Ti2WC2Si (P63mc)

This crystal was modelled from Ti2MoC2Si (P63mc; itself made from Ti3C2Si by substitution) by replacing Mo by W.

VASP relaxed the cell in PBE, with PBE PAW potentials (C, Si, Ti_sv, W_sv), a 520 eV cutoff, Gaussian smearing of 0.1 eV. A copy was also relaxed with the machine-learned potential PET-MAD-S 1.6.

Computing times, on virtual CPUs of a shared server
Method | k-points | One run
PBE (VASP) | 11×11×2 | 2.1 min on 6 CPUs
LAK (VASP) | 11×11×2 | 11 min on 4 CPUs
PET-MAD-S 1.6 | n/a | under 1 s on 1 CPU
One run is the wall time to compute the 12-atom cell from scratch, at fixed geometry with those k-points, plus any analysis of its bands, orbitals and charges, which differs between methods.

The density of states is a broadened average over interpolated bands, and can be 20% or more from the value at the Fermi level itself. The formation energy's elemental references include diamond-cubic C.

data_Ti2WC2Si
_symmetry_space_group_name_H-M 'P63mc'
_symmetry_Int_Tables_number 186
_cell_length_a 3.084
_cell_length_b 3.084
_cell_length_c 17.444
_cell_angle_alpha 90
_cell_angle_beta 90
_cell_angle_gamma 120
loop_
_atom_site_label
_atom_site_fract_x
_atom_site_fract_y
_atom_site_fract_z
C1 0.3333 0.6667 0.4276
C2 0.3333 0.6667 0.0733
Si1 0 0 0.2511
Ti1 0.6667 0.3333 0.1374
Ti2 0 0 0.4995
W1 0.6667 0.3333 0.3612

Method | Formation energy (eV/atom) | Volume per atom (Å³) | Bulk modulus (GPa) | Density of states within 0.4 eV of E_F (states/eV per atom)
PBE | −0.638 | 11.97 | n/a | 0.35
PET-MAD-S 1.6 | −0.721 | 11.92 | 194 | n/a

It has no band gap in PBE, and the states at the Fermi level are mainly Ti d and W d.

At 0 K, PET-MAD-S 1.6 finds no imaginary vibration in a supercell of 48 atoms.